Relaxed structures: ZrCl

The amount of S in a sheet of ZrCl was varied, by putting it in place of one Cl atom in cells of 36, 16 and 8 atoms. In each cell the atoms and the in-plane lattice relaxed.

A sheet of ZrCl, relaxed in PBEsol (VASP):
4
Lattice="3.3907 0 0 -1.6954 2.9364 0 0 0 18.8526" pbc="T T F"
Cl 1.695 0.979 6.514
Zr 0 0 8.238
Zr 0 1.958 10.615
Cl 1.695 0.979 12.338

S substituting for Cl in a sheet of ZrCl, 5.56% S, relaxed in PBEsol (VASP):
36
Lattice="10.2037 0 0 -5.1019 8.8367 0 0 0 18.8526" pbc="T T F"
Cl 1.701 0.982 6.509
Cl 5.105 0.987 6.524
Cl 8.5 0.987 6.524
Cl -0.006 3.927 6.524
Cl 3.408 3.927 6.524
Cl 6.802 3.927 6.539
Cl -1.704 6.868 6.524
Cl 1.701 6.873 6.524
Cl 5.105 6.868 6.524
Zr 0.002 0.001 8.237
Zr 3.399 0.001 8.237
Zr 6.802 0.002 8.247
Zr 1.701 2.943 8.237
Zr -0.002 5.89 8.247
Zr 3.403 5.89 8.247
Zr -1.699 2.945 8.258
Zr 5.1 2.945 8.258
Zr -3.401 5.893 8.258
Zr 0.023 1.95 10.627
Zr 3.378 1.95 10.627
Zr 6.802 1.964 10.614
Zr -1.701 4.909 10.614
Zr 1.701 4.902 10.602
Zr 5.102 4.909 10.614
Zr -3.401 7.881 10.627
Zr -0.006 7.858 10.602
Zr 3.407 7.858 10.602
S 1.701 0.982 12.234
Cl 5.117 0.973 12.332
Cl 8.488 0.973 12.332
Cl 0 3.945 12.332
Cl 3.401 3.945 12.332
Cl 6.802 3.927 12.334
Cl -1.686 6.864 12.332
Cl 1.701 6.873 12.317
Cl 5.087 6.864 12.332

S substituting for Cl in a sheet of ZrCl, 12.5% S, relaxed in PBEsol (VASP):
16
Lattice="6.8078 0 0 -3.4039 5.8958 0 0 0 18.8526" pbc="T T F"
Cl 1.702 0.983 6.509
Cl 5.106 0.992 6.523
Cl -0.008 3.926 6.523
Cl 3.412 3.926 6.523
Zr 0.001 0 8.234
Zr 3.403 0 8.234
Zr 1.702 2.947 8.234
Zr -1.702 2.948 8.263
Zr 0.026 1.95 10.641
Zr 3.378 1.95 10.641
Zr -1.702 4.943 10.641
Zr 1.702 4.913 10.607
S 1.702 0.983 12.25
Cl 5.106 0.971 12.333
Cl 0.01 3.936 12.333
Cl 3.394 3.936 12.333

S substituting for Cl in a sheet of ZrCl, 25% S, relaxed in PBEsol (VASP):
8
Lattice="0 5.9073 0 -3.428 0 0 0 0 18.8526" pbc="T T F"
Cl -1.714 0.979 6.517
Cl 0 3.915 6.539
Zr 0 0.001 8.222
Zr -1.714 2.931 8.255
Zr -1.714 4.965 10.629
Zr 0 1.933 10.687
S -1.714 1 12.238
Cl 0 3.966 12.324
